Relaxed structures: AlBN2

Hydrostatic pressure was applied to AlBN2. The atoms and the lattice relaxed at each pressure.

AlBN2 (P-3m1), at 0.5 GPa, relaxed in PBE+D3(BJ) (VASP):
{"group": "P-3m1", "cell": {"a": 2.866, "c": 13.476}, "sites": [["Al", "2c", 0, 0, 0.3725], ["B", "2c", 0, 0, 0.123], ["N", "2d", "1/3", "2/3", 0.1229], ["N", "2d", "1/3", "2/3", 0.6281]]}

AlBN2 (P-3m1), at 1 GPa, relaxed in PBE+D3(BJ) (VASP):
{"group": "P-3m1", "cell": {"a": 2.864, "c": 13.282}, "sites": [["Al", "2c", 0, 0, 0.3719], ["B", "2c", 0, 0, 0.1224], ["N", "2d", "1/3", "2/3", 0.1223], ["N", "2d", "1/3", "2/3", 0.6289]]}

AlBN2 (P-3m1), at 2 GPa, relaxed in PBE+D3(BJ) (VASP):
{"group": "P-3m1", "cell": {"a": 2.86, "c": 12.936}, "sites": [["Al", "2c", 0, 0, 0.3711], ["B", "2c", 0, 0, 0.1218], ["N", "2d", "1/3", "2/3", 0.1217], ["N", "2d", "1/3", "2/3", 0.6292]]}
